Relaxed structures: CV2

The outermost plane of V on both faces of a (110) film of CV2 was replaced by Ti, Cr or Mo. The film has 24 atoms in its cell. They relaxed, at the in-plane lattice that an earlier step gave it.

A (110) film of CV2, about 7 Å thick, relaxed in PBEsol:
24
Lattice="4.9806 0 0 0 7.2457 0 0 0 19.1585" pbc="T T F"
V 0.359 1.144 6.66
V 2.131 4.767 6.66
C 3.66 1.89 7.131
C 3.811 5.513 7.131
V 2.949 0.056 7.52
V 4.522 3.679 7.52
V 2.096 2.549 8.225
V 0.394 6.171 8.225
C 1.247 0.736 8.305
C 1.243 4.359 8.305
V 4.552 1.495 9.102
V 2.918 5.118 9.102
V 2.062 0.486 10.056
V 0.428 4.109 10.056
C 3.738 1.246 10.854
V 2.885 3.056 10.934
C 3.733 4.868 10.854
V 4.586 6.678 10.934
V 0.459 1.925 11.639
V 2.031 5.548 11.639
C 1.17 0.091 12.027
C 1.321 3.714 12.027
V 2.849 0.837 12.498
V 4.622 4.46 12.498

A (110) film of CV2, about 7 Å thick, with Ti for the outermost V, relaxed in PBEsol:
24
Lattice="4.9806 0 0 0 7.2457 0 0 0 18.8367" pbc="T T F"
Ti 0.406 1.165 6.36
Ti 2.084 4.787 6.36
C 3.638 1.916 6.982
C 3.833 5.539 6.982
V 2.938 0.074 7.386
V 4.533 3.697 7.386
C 1.239 0.754 8.141
V 2.087 2.559 8.117
C 1.251 4.376 8.141
V 0.403 6.182 8.117
V 4.553 1.503 8.931
V 2.918 5.126 8.931
V 2.062 0.478 9.906
V 0.428 4.101 9.906
C 3.73 1.228 10.696
V 2.893 3.045 10.72
C 3.741 4.851 10.696
V 4.577 6.668 10.72
V 0.447 1.908 11.451
V 2.043 5.53 11.451
C 1.148 0.065 11.854
C 1.342 3.688 11.854
Ti 2.896 0.817 12.476
Ti 4.575 4.44 12.476

A (110) film of CV2, about 7 Å thick, with Cr for the outermost V, spin-polarized, relaxed in PBEsol:
24
Lattice="4.9806 0 0 0 7.2457 0 0 0 18.8367" pbc="T T F"
Cr 0.327 1.231 6.567
Cr 2.164 4.854 6.567
C 3.638 1.925 6.973
C 3.833 5.548 6.973
V 2.942 0.069 7.34
V 4.528 3.692 7.34
V 2.084 2.56 8.047
V 0.407 6.183 8.047
C 1.234 0.753 8.124
C 1.257 4.376 8.124
V 4.536 1.509 8.953
V 2.935 5.131 8.953
V 2.046 0.473 9.884
V 0.444 4.096 9.884
C 3.724 1.228 10.712
C 3.747 4.851 10.712
V 2.897 3.044 10.79
V 4.574 6.667 10.79
V 0.452 1.912 11.497
V 2.038 5.535 11.497
C 1.148 0.056 11.864
C 1.343 3.679 11.864
Cr 2.817 0.75 12.27
Cr 4.654 4.373 12.27

A (110) film of CV2, about 7 Å thick, with Mo for the outermost V, relaxed in PBEsol:
24
Lattice="4.9806 0 0 0 7.2457 0 0 0 18.8367" pbc="T T F"
Mo 0.363 1.25 6.434
Mo 2.127 4.873 6.434
C 3.602 1.957 6.946
C 3.868 5.58 6.946
V 2.941 0.087 7.322
V 4.53 3.71 7.322
C 1.235 0.76 8.146
V 2.075 2.567 8.053
C 1.255 4.383 8.146
V 0.416 6.19 8.053
V 4.523 1.524 8.941
V 2.948 5.146 8.941
V 2.033 0.458 9.896
V 0.458 4.081 9.896
C 3.726 1.221 10.691
C 3.745 4.844 10.691
V 2.906 3.037 10.784
V 4.565 6.66 10.784
V 0.451 1.895 11.514
V 2.039 5.517 11.514
C 1.112 0.024 11.891
C 1.378 3.647 11.891
Mo 2.853 0.731 12.403
Mo 4.617 4.354 12.403
